Relaxed structures: LaPd2Sb2

Shear strain was applied to LaPd2Sb2 between [110] and [001]. The strain is the decrease of the right angle between them, in hundredths of a radian. Indices refer to the conventional cell of the ordered crystal (P4/nmm). Only the atoms relaxed in the strained cells.

LaPd2Sb2 (P4/nmm), +1.12% shear strain between [110] and [001], relaxed in PBE (VASP) (doubtful: the cells may differ in a second way, such as a distortion that only some of them made, so their differences needn't come from the stated change):
{"group": "C2/m", "cell": {"a": 6.635, "b": 6.635, "c": 10.573, "beta": 90.64}, "sites": [["La", "4i", 0.2468, 0.5, 0.2409], ["Pd", "4g", 0, 0.2663, 0], ["Pd", "4i", 0.2494, 0, 0.3745], ["Sb", "4h", 0, 0.2492, 0.5], ["Sb", "4i", 0.2379, 0, 0.1271]]}

LaPd2Sb2 (P4/nmm), +2.25% shear strain between [110] and [001], relaxed in PBE (VASP) (doubtful: the cells may differ in a second way, such as a distortion that only some of them made, so their differences needn't come from the stated change):
{"group": "C2/m", "cell": {"a": 6.636, "b": 6.635, "c": 10.573, "beta": 91.29}, "sites": [["La", "4i", 0.2475, 0.5, 0.2409], ["Pd", "4g", 0, 0.2687, 0], ["Pd", "4i", 0.2486, 0, 0.3745], ["Sb", "4h", 0, 0.2484, 0.5], ["Sb", "4i", 0.2373, 0, 0.127]]}

LaPd2Sb2 (P4/nmm), +3.38% shear strain between [110] and [001], relaxed in PBE (VASP) (doubtful: the cells may differ in a second way, such as a distortion that only some of them made, so their differences needn't come from the stated change):
{"group": "C2/m", "cell": {"a": 6.636, "b": 6.635, "c": 10.574, "beta": 91.94}, "sites": [["La", "4i", 0.2483, 0.5, 0.2407], ["Pd", "4g", 0, 0.2703, 0], ["Pd", "4i", 0.2478, 0, 0.3745], ["Sb", "4h", 0, 0.2477, 0.5], ["Sb", "4i", 0.2374, 0, 0.1269]]}

LaPd2Sb2 (P4/nmm), +3.38% shear strain between [110] and [001], relaxed in r2SCAN (GPAW) (doubtful: the cells may differ in a second way, such as a distortion that only some of them made, so their differences needn't come from the stated change):
{"group": "C2/m", "cell": {"a": 6.622, "b": 6.621, "c": 10.491, "beta": 91.94}, "sites": [["La", "4i", 0.2482, 0.5, 0.2412], ["Pd", "4g", 0, 0.2705, 0], ["Pd", "4i", 0.2482, 0, 0.3761], ["Sb", "4h", 0, 0.2475, 0.5], ["Sb", "4i", 0.2376, 0, 0.1271]]}
